MnCr2Co (P3m1)

This crystal was modelled from MnFe2Co (P3m1; itself made from MnFe3 by substitution) by replacing Fe by Cr.

The geometry is from PBEsol (VASP, 500 eV cutoff) under symmetry constraints. Single-point runs followed with r2SCAN (GPAW). Values from the machine-learned potential PET-OMat-S follow a separate relaxation.

Computing times, on virtual CPUs of a shared server
Method | k-points | One run
PBEsol (VASP) | 17×17×5 | not given
r2SCAN (GPAW) | 17×17×5 | 5.6 min on 2 CPUs
PET-OMat-S | n/a | 2.8 s on 1 CPU
One run is the wall time to compute the 4-atom cell from scratch, at fixed geometry with those k-points, plus any analysis of its bands, orbitals and charges, which differs between methods.

A machine-learned potential finds that this structure, once disturbed, distorts and gains at least 105 meV per atom. The properties listed below are for a state with no moment on Co, Cr or Mn. The formation energy's elemental references include antiferromagnetic fcc Mn. The Fermi velocity is from interpolated bands, which at times puts it 10 to 20% too low. The density of states is a broadened average over interpolated bands, and can be 20% or more from the value at the Fermi level itself.

The crystal is trigonal (P3m1). Its primitive cell in JSON:
{"lattice_angstrom": [[2.4536, 0.0, 0.0], [-1.2268, 2.1248, 0.0], [0.0, 0.0, 8.201]], "species": ["Mn", "Cr", "Cr", "Co"], "fractional": [[0.0, 0.0, 0.0092], [0.0, 0.0, 0.4884], [0.6667, 0.3333, 0.7559], [0.6667, 0.3333, 0.2465]]}

At 0 K, PET-OMat-S finds it unstable, with imaginary vibration at the zone centre (down to 61i cm⁻¹). In PBEsol it is unstable against its elements.

Formation energy (eV/atom): PBEsol gives 0.156, PET-OMat-S gives 0.179
Volume per atom (Å³): PBEsol gives 10.69, PET-OMat-S gives 11.15
Density of states at E_F (states/eV per atom): PBEsol gives 1.39, r2SCAN gives 1.24
Mean Fermi velocity (10⁵ m/s): PBEsol gives 2.3, r2SCAN gives 2.4

It has no band gap in PBEsol, and the states at the Fermi level are mainly Cr d and Mn d.